Ge2SeTe (Pmm2)

Ge2SeTe was modelled from Pb2SeTe (Pmm2) by replacing Pb by Ge.

r2SCAN: meta-GGA DFT (VASP), gave the structure
PBEsol: plane-wave DFT (VASP), relaxed for itself
PET-OMat-S: machine-learned potential, relaxed for itself
SCAN: meta-GGA DFT (VASP), relaxed for itself

Computing times, on virtual CPUs of a shared Intel Xeon server
Method | k-points | One run
r2SCAN (VASP) | 7×5×7 | not given
PBEsol (VASP) | 7×5×7 | not given
SCAN (VASP) | 7×5×7 | not given
HSE06 (PySCF) | 4×3×4 | 15 min on 1 CPU
PBEsol0 (PySCF) | 4×3×4 | 14 min on 1 CPU
PET-OMat-S | n/a | under 1 s on 1 CPU
One run is the wall time to compute the 4-atom cell from scratch, at fixed geometry with those k-points, plus any analysis of its bands, orbitals and charges, which differs between methods.

A machine-learned potential finds that this structure, once disturbed, distorts and gains at least 11 meV per atom. Spin-orbit coupling is left out of the properties listed below, though the crystal holds Te.

The crystal is orthorhombic (Pmm2). Its primitive cell in extended XYZ format, in Å:
4
Lattice="4.0185 0 0 0 5.8433 0 0 0 4.3831" pbc="T T T"
Se 2.009 0 1.757
Te 0 2.922 3.986
Ge 0 0 0.081
Ge 2.009 2.922 2.097

The polar vibrations of monochalcogenides of Ge, Sn or Pb are sensitive to the pseudopotential, the basis and, with a narrow gap or none, the k-mesh. Under one functional, two programs can differ on them by tens of cm⁻¹, and even on whether the cell is stable, so a difference between methods needn't come from the functional. At 0 K, PBEsol finds it unstable, with imaginary vibration at the zone centre (down to 78i cm⁻¹).

Band gap (eV): r2SCAN gives 0.16, PBEsol gives 0.00, SCAN gives 0.00
Formation energy (eV/atom): r2SCAN gives −0.073, PBEsol gives −0.140, PET-OMat-S gives −0.140, SCAN gives −0.094
Volume per atom (Å³): r2SCAN gives 25.73, PBEsol gives 24.23, PET-OMat-S gives 26.16, SCAN gives 24.93
Highest TO phonon at Γ (cm⁻¹): PBEsol gives 152, PET-OMat-S gives 167

The r2SCAN gap is so narrow that the bands may be crossed or inverted.

A sample of this composition has been made, with a cell that fits R3m (Shekhawat et al., 2021).